Relaxed structures: NbAl3

Hydrostatic pressure was applied to NbAl3. The atoms and the lattice relaxed at each pressure.

NbAl3 (I4/mmm), at 5 GPa, relaxed in PBEsol (our DFT code):
{"group": "I4/mmm", "cell": {"a": 3.781, "c": 8.463}, "sites": [["Al", "2b", 0, 0, 0.5], ["Al", "4d", 0, 0.5, 0.25], ["Nb", "2a", 0, 0, 0]]}

NbAl3 (I4/mmm), at 5 GPa, relaxed in r2SCAN (our DFT code):
{"group": "I4/mmm", "cell": {"a": 3.792, "c": 8.474}, "sites": [["Al", "2b", 0, 0, 0.5], ["Al", "4d", 0, 0.5, 0.25], ["Nb", "2a", 0, 0, 0]]}

NbAl3 (I4/mmm), at 5 GPa, relaxed in PBE (SIESTA):
{"group": "I4/mmm", "cell": {"a": 3.807, "c": 8.516}, "sites": [["Al", "2b", 0, 0, 0.5], ["Al", "4d", 0, 0.5, 0.25], ["Nb", "2a", 0, 0, 0]]}

NbAl3 (I4/mmm), at 10 GPa, relaxed in PBEsol (our DFT code):
{"group": "I4/mmm", "cell": {"a": 3.744, "c": 8.37}, "sites": [["Al", "2b", 0, 0, 0.5], ["Al", "4d", 0, 0.5, 0.25], ["Nb", "2a", 0, 0, 0]]}

NbAl3 (I4/mmm), at 10 GPa, relaxed in r2SCAN (our DFT code):
{"group": "I4/mmm", "cell": {"a": 3.755, "c": 8.385}, "sites": [["Al", "2b", 0, 0, 0.5], ["Al", "4d", 0, 0.5, 0.25], ["Nb", "2a", 0, 0, 0]]}

NbAl3 (I4/mmm), at 10 GPa, relaxed in PBE (SIESTA):
{"group": "I4/mmm", "cell": {"a": 3.769, "c": 8.419}, "sites": [["Al", "2b", 0, 0, 0.5], ["Al", "4d", 0, 0.5, 0.25], ["Nb", "2a", 0, 0, 0]]}

NbAl3 (I4/mmm), at 15 GPa, relaxed in PBEsol (our DFT code):
{"group": "I4/mmm", "cell": {"a": 3.71, "c": 8.29}, "sites": [["Al", "2b", 0, 0, 0.5], ["Al", "4d", 0, 0.5, 0.25], ["Nb", "2a", 0, 0, 0]]}

NbAl3 (I4/mmm), at 15 GPa, relaxed in r2SCAN (our DFT code):
{"group": "I4/mmm", "cell": {"a": 3.722, "c": 8.306}, "sites": [["Al", "2b", 0, 0, 0.5], ["Al", "4d", 0, 0.5, 0.25], ["Nb", "2a", 0, 0, 0]]}

NbAl3 (I4/mmm), at 15 GPa, relaxed in PBE (SIESTA):
{"group": "I4/mmm", "cell": {"a": 3.734, "c": 8.338}, "sites": [["Al", "2b", 0, 0, 0.5], ["Al", "4d", 0, 0.5, 0.25], ["Nb", "2a", 0, 0, 0]]}
